Computed properties of Mo4Rh2CoNi (P21/m)

This crystal was built from Mo2RhNi (Pmmn) by making a 2 + 2 superlattice of Ni and Co (100) planes (on the ordered crystal's own axes).

How was it computed?
r2SCAN: meta-GGA DFT (VASP), gave the structure
PBEsol: plane-wave DFT (VASP), relaxed for itself

Computing times, on virtual CPUs of a shared Intel Xeon server
Method | k-points | One run
r2SCAN (VASP) | 7×6×4 | 5.2 min on 16 CPUs
PBEsol (VASP) | 7×6×4 | 3.1 min on 8 CPUs
One run is the wall time to compute the 16-atom cell from scratch, at fixed geometry with those k-points, plus any analysis of its bands, orbitals and charges, which differs between methods.

The properties listed below are for a state with no moment on Co or Ni. Optical values are for the mean permittivity over polarisations, from direct transitions, broadened by 0.1 eV or more, and lack excitons, local fields and phonons. They have a k-mesh of their own (10×8×6), which can leave them a few per cent off. Free electrons have Gaussian fillings of 0.2 eV here, and an assumed damping of 0.1 eV. In tests on known metals, the reflectance of orange or red light was typically 5 points off, but up to 30 in coloured ones such as copper and gold. In tests on known crystals, the index and extinction at 193 nm were typically 0.1 off, and at times 0.6. The density of states is a broadened average over interpolated bands, and can be 20% or more from the value at the Fermi level itself. A review of the runs doubts the density of states, as the average over energy may be far from the value at the Fermi level itself, and can even change the other way.

Where are the atoms?
The crystal is monoclinic (P21/m). Its primitive cell in POSCAR format:
Mo4Rh2CoNi
1.0
0 -4.738 -0.0013
-5.3314 0 0
0 -0.0023 -8.6736
Co Ni Mo Rh
2 2 8 4
Direct
0.3229 0.5 0.75
0.6771 0 0.5
0.3307 0.5 0.2498
0.6693 0 0.0002
0.8238 0.7468 0.7485
0.8293 0.7515 0.2522
0.1707 0.7485 0.9978
0.1762 0.7532 0.5015
0.8238 0.2532 0.7485
0.8293 0.2485 0.2522
0.1707 0.2515 0.9978
0.1762 0.2468 0.5015
0.3376 0 0.7504
0.3405 0 0.249
0.6595 0.5 0.001
0.6624 0.5 0.4996

What does the calculation predict?
Formation energy (eV/atom): r2SCAN gives −0.042, PBEsol gives −0.114
Volume per atom (Å³): r2SCAN gives 13.69, PBEsol gives 13.46
Reflectance at 589 nm (%): r2SCAN gives 62.5, PBEsol gives 64.0
Refractive index at 589 nm: r2SCAN gives 4.56, PBEsol gives 4.62
Extinction coefficient at 193 nm: r2SCAN gives 2.75, PBEsol gives 2.78
Density of states within 0.4 eV of E_F (states/eV per atom): r2SCAN gives 0.77, PBEsol gives 0.80

It has no band gap in r2SCAN.